Relaxed structures: WNbTe4

One point defect at a time was put into a sheet of WNbTe4: Nb vacancy; Nb-on-Te antisite (next to 2 Nb and 1 W); Te vacancy (next to 1 Nb and 2 W). The perfect cell has 36 atoms. Its lattice was held, and the atoms relaxed.

A sheet of WNbTe4, relaxed in r2SCAN:
36
Lattice="10.875 6.2732 0 -10.875 6.2732 0 0 0 16.679" pbc="T T F"
Te -5.438 5.207 6.452
Te -1.813 5.207 6.452
Te 1.813 5.207 6.452
Te 5.438 5.207 6.452
Te -1.813 11.48 6.452
Te 1.813 11.48 6.452
Te -3.625 2.113 6.597
Te 0 2.113 6.597
Te 3.625 2.113 6.597
Te -3.625 8.386 6.597
Te 0 8.386 6.597
Te 3.625 8.386 6.597
W -5.438 3.247 8.339
W -1.813 3.247 8.339
W 1.813 3.247 8.339
W 5.438 3.247 8.339
Nb -7.25 6.16 8.339
Nb -3.625 6.16 8.339
Nb 0 6.16 8.339
Nb 3.625 6.16 8.339
Nb 7.25 6.16 8.339
W -1.813 9.52 8.339
W 1.813 9.52 8.339
Nb 0 12.434 8.339
Te -3.625 2.113 10.082
Te 0 2.113 10.082
Te 3.625 2.113 10.082
Te -3.625 8.386 10.082
Te 0 8.386 10.082
Te 3.625 8.386 10.082
Te -5.438 5.207 10.227
Te -1.813 5.207 10.227
Te 1.813 5.207 10.227
Te 5.438 5.207 10.227
Te -1.813 11.48 10.227
Te 1.813 11.48 10.227

A sheet of WNbTe4, relaxed in r2SCAN+D3(BJ):
36
Lattice="10.7903 6.2307 0 -10.7903 6.2307 0 0 0 16.679" pbc="T T F"
Te -5.395 5.173 6.439
Te -1.798 5.173 6.439
Te 1.798 5.173 6.439
Te 5.395 5.173 6.439
Te -1.798 11.403 6.439
Te 1.798 11.403 6.439
Te -3.597 2.097 6.591
Te 0 2.097 6.591
Te 3.597 2.097 6.591
Te -3.597 8.327 6.591
Te 0 8.327 6.591
Te 3.597 8.327 6.591
W -5.395 3.23 8.339
W -1.798 3.23 8.339
W 1.798 3.23 8.339
W 5.395 3.23 8.339
Nb -7.194 6.116 8.339
Nb -3.597 6.116 8.339
Nb 0 6.116 8.339
Nb 3.597 6.116 8.339
Nb 7.194 6.116 8.339
W -1.798 9.461 8.339
W 1.798 9.461 8.339
Nb 0 12.347 8.339
Te -3.597 2.097 10.088
Te 0 2.097 10.088
Te 3.597 2.097 10.088
Te -3.597 8.327 10.088
Te 0 8.327 10.088
Te 3.597 8.327 10.088
Te -5.395 5.173 10.24
Te -1.798 5.173 10.24
Te 1.798 5.173 10.24
Te 5.395 5.173 10.24
Te -1.798 11.403 10.24
Te 1.798 11.403 10.24

A neutral Nb vacancy in a sheet of WNbTe4, 36-atom cell, relaxed in r2SCAN:
35
Lattice="10.875 6.2732 0 -10.875 6.2732 0 0 0 16.679" pbc="T T F"
Te -5.508 5.155 6.423
Te 5.508 5.155 6.423
Te -9.065 5.279 6.434
Te 9.065 5.279 6.434
Te -7.185 8.351 6.436
Te 7.185 8.351 6.436
Te 0 2.128 6.582
Te -3.638 8.405 6.56
Te 3.638 8.405 6.56
Te -1.8 5.212 6.897
Te 1.8 5.212 6.897
Te 0 8.425 6.87
W -1.99 2.892 8.339
W 1.99 2.892 8.339
W -5.367 3.123 8.339
W 5.367 3.123 8.339
Nb -3.949 6.247 8.339
Nb 3.949 6.247 8.339
Nb -7.27 6.32 8.339
Nb 7.27 6.32 8.339
W -1.972 9.652 8.339
W 1.972 9.652 8.339
Nb 0 12.477 8.339
Te -1.8 5.212 9.782
Te 1.8 5.212 9.782
Te 0 8.425 9.809
Te 0 2.128 10.097
Te -3.638 8.405 10.119
Te 3.638 8.405 10.119
Te -9.065 5.279 10.245
Te 9.065 5.279 10.245
Te -7.185 8.351 10.243
Te 7.185 8.351 10.243
Te -5.508 5.155 10.256
Te 5.508 5.155 10.256

A neutral Nb vacancy in a sheet of WNbTe4, 36-atom cell, relaxed in PBEsol:
35
Lattice="10.6043 6.1271 0 -10.6043 6.1271 0 0 0 16.679" pbc="T T F"
Te -5.348 5.04 6.433
Te 5.348 5.04 6.433
Te -8.841 5.151 6.411
Te 8.841 5.151 6.411
Te -7.019 8.167 6.418
Te 7.019 8.167 6.418
Te -3.544 8.192 6.523
Te 3.544 8.192 6.523
Te 0 2.086 6.55
Te -1.695 5.101 6.8
Te 1.695 5.101 6.8
Te 0 8.184 6.859
W -1.91 2.855 8.339
W 1.91 2.855 8.339
W -5.246 3.031 8.339
W 5.246 3.031 8.339
Nb -3.763 6.114 8.339
Nb 3.763 6.114 8.339
Nb -7.088 6.177 8.339
Nb 7.088 6.177 8.339
W -1.941 9.421 8.339
W 1.941 9.421 8.339
Nb 0 12.21 8.339
Te 0 8.184 9.82
Te -1.695 5.101 9.879
Te 1.695 5.101 9.879
Te 0 2.086 10.129
Te -5.348 5.04 10.246
Te 5.348 5.04 10.246
Te -3.544 8.192 10.156
Te 3.544 8.192 10.156
Te -8.841 5.151 10.268
Te 8.841 5.151 10.268
Te -7.019 8.167 10.261
Te 7.019 8.167 10.261

A neutral Nb-on-Te antisite (next to 2 Nb and 1 W) in a sheet of WNbTe4, 36-atom cell, relaxed in r2SCAN:
36
Lattice="10.875 6.2732 0 -10.875 6.2732 0 0 0 16.679" pbc="T T F"
Te -5.425 5.214 6.37
Te -1.825 11.487 6.37
Te -3.638 2.131 6.541
Nb 1.812 5.024 6.548
Te -1.631 5.195 6.491
Te 5.256 5.195 6.491
Te -3.612 8.404 6.541
Te 1.812 11.469 6.535
Te 0.083 2.24 6.6
Te 3.542 2.24 6.6
Te 0.051 8.315 6.568
Te 3.574 8.315 6.568
W -5.462 3.243 8.296
W -1.827 3.163 8.338
W 5.452 3.163 8.338
Nb -7.14 6.223 8.313
Nb -3.647 6.201 8.28
Nb 7.272 6.201 8.28
Nb 10.765 6.223 8.313
W 1.812 9.405 8.349
W -1.788 9.516 8.296
Nb 0.245 6.14 8.399
Nb 3.38 6.14 8.399
W 1.813 3.391 8.471
Te -0.058 2.099 10.132
Te -9.063 5.242 10.119
Te -1.814 5.188 10.14
Te 5.439 5.188 10.14
Te -7.192 8.372 10.132
Te -3.571 8.371 10.059
Te -0.018 8.425 10.102
Te 3.643 8.425 10.102
Te 7.196 8.371 10.059
Te -5.403 5.213 10.208
Te 9.028 5.213 10.208
Te 1.813 5.215 10.526

A neutral Nb-on-Te antisite (next to 2 Nb and 1 W) in a sheet of WNbTe4, 36-atom cell, relaxed in PBEsol:
36
Lattice="10.6043 6.1271 0 -10.6043 6.1271 0 0 0 16.679" pbc="T T F"
Te -5.286 5.101 6.432
Te -1.495 5.088 6.374
Te 5.03 5.088 6.374
Te 8.821 5.101 6.432
Te 0.065 8.115 6.523
Te 3.47 8.115 6.523
Te 1.767 11.16 6.466
Te -3.509 2.103 6.551
Te 0.094 2.161 6.579
Te 3.441 2.161 6.579
Nb 1.767 4.812 6.553
Te -3.56 8.23 6.551
W -5.368 3.105 8.291
W -1.703 3.211 8.338
W 5.237 3.211 8.338
Nb -3.407 6.024 8.252
Nb 6.942 6.024 8.252
Nb -7.09 6.094 8.322
W -1.702 9.232 8.291
Nb 0.021 12.221 8.322
Nb 0.235 6.049 8.411
Nb 3.3 6.049 8.411
W 1.767 9.151 8.361
W 1.767 3.26 8.508
Te -3.547 2.059 10.022
Te -3.522 8.186 10.022
Te -5.242 5.096 10.129
Te 8.777 5.096 10.129
Te -0.062 2.034 10.175
Te -1.719 5.102 10.237
Te 5.254 5.102 10.237
Te -7.008 8.161 10.175
Te -0.017 8.215 10.167
Te 3.551 8.215 10.167
Te 1.767 11.209 10.204
Te 1.767 5.104 10.522

A neutral Te vacancy (next to 1 Nb and 2 W) in a sheet of WNbTe4, 36-atom cell, relaxed in r2SCAN:
35
Lattice="10.875 6.2732 0 -10.875 6.2732 0 0 0 16.679" pbc="T T F"
Te -3.63 8.377 6.366
Te 3.63 8.377 6.366
Te -5.423 5.182 6.522
Te 5.423 5.182 6.522
Te -3.499 2.155 6.611
Te 3.499 2.155 6.611
Te -1.745 5.075 6.554
Te 1.745 5.075 6.554
Te -9.12 5.27 6.557
Te 9.12 5.27 6.557
Te 0 8.415 6.585
Nb -7.249 6.264 8.328
Nb 7.249 6.264 8.328
Nb -3.621 6.412 8.308
Nb 3.621 6.412 8.308
W -5.297 9.344 8.31
W -1.961 9.345 8.306
W 1.961 9.345 8.306
W 5.297 9.344 8.31
Nb 0 0.377 8.367
W -1.477 3.014 8.396
W 1.477 3.014 8.396
Nb 0 6.231 8.358
Te -3.594 2.146 10.057
Te 3.594 2.146 10.057
Te -5.411 5.173 10.104
Te -1.813 5.168 10.131
Te 1.813 5.168 10.131
Te 5.411 5.173 10.104
Te 0 8.455 10.053
Te -1.782 11.493 10.092
Te 1.782 11.493 10.092
Te -3.63 8.379 10.248
Te 3.63 8.379 10.248
Te 0 2.109 10.506

A neutral Te vacancy (next to 1 Nb and 2 W) in a sheet of WNbTe4, 36-atom cell, relaxed in PBEsol:
35
Lattice="10.6043 6.1271 0 -10.6043 6.1271 0 0 0 16.679" pbc="T T F"
Te -3.549 8.162 6.352
Te 3.549 8.162 6.352
Te -1.703 4.966 6.53
Te 1.703 4.966 6.53
Te -8.893 5.138 6.545
Te -5.306 5.064 6.48
Te 5.306 5.064 6.48
Te 8.893 5.138 6.545
Te -3.406 2.119 6.588
Te 3.406 2.119 6.588
Te 0 8.208 6.564
Nb -7.048 6.138 8.329
Nb 7.048 6.138 8.329
Nb -3.548 6.23 8.306
Nb 3.548 6.23 8.306
W -5.171 9.136 8.309
W -1.922 9.114 8.305
W 1.922 9.114 8.305
W 5.171 9.136 8.309
Nb 0 0.359 8.355
W -1.456 2.965 8.398
W 1.456 2.965 8.398
Nb 0 6.098 8.365
Te -3.5 2.104 10.082
Te 3.5 2.104 10.082
Te -5.29 5.054 10.142
Te 5.29 5.054 10.142
Te 0 8.258 10.077
Te -1.737 11.228 10.095
Te 1.737 11.228 10.095
Te -1.77 5.056 10.16
Te 1.77 5.056 10.16
Te -3.547 8.166 10.262
Te 3.547 8.166 10.262
Te 0 2.059 10.518

A neutral Te vacancy (next to 1 Nb and 2 W) in a sheet of WNbTe4, 36-atom cell, relaxed in r2SCAN+D3(BJ):
35
Lattice="10.7903 6.2307 0 -10.7903 6.2307 0 0 0 16.679" pbc="T T F"
Te -3.603 8.316 6.356
Te 3.603 8.316 6.356
Te -1.732 5.042 6.547
Te 1.732 5.042 6.547
Te -5.384 5.149 6.512
Te 5.384 5.149 6.512
Te -3.47 2.142 6.604
Te 3.47 2.142 6.604
Te -9.05 5.233 6.55
Te 9.05 5.233 6.55
Te 0 8.354 6.579
Nb -7.19 6.225 8.328
Nb 7.19 6.225 8.328
Nb -3.596 6.369 8.307
Nb 3.596 6.369 8.307
W -5.252 9.281 8.308
W -1.951 9.276 8.306
W 1.951 9.276 8.306
W 5.252 9.281 8.308
Nb 0 0.373 8.367
W -1.469 2.998 8.398
W 1.469 2.998 8.398
Nb 0 6.191 8.359
Te -3.568 2.132 10.064
Te 3.568 2.132 10.064
Te -5.372 5.139 10.112
Te -1.801 5.137 10.14
Te 1.801 5.137 10.14
Te 5.372 5.139 10.112
Te 0 8.396 10.06
Te -1.769 11.413 10.096
Te 1.769 11.413 10.096
Te -3.603 8.319 10.257
Te 3.603 8.319 10.257
Te 0 2.094 10.512
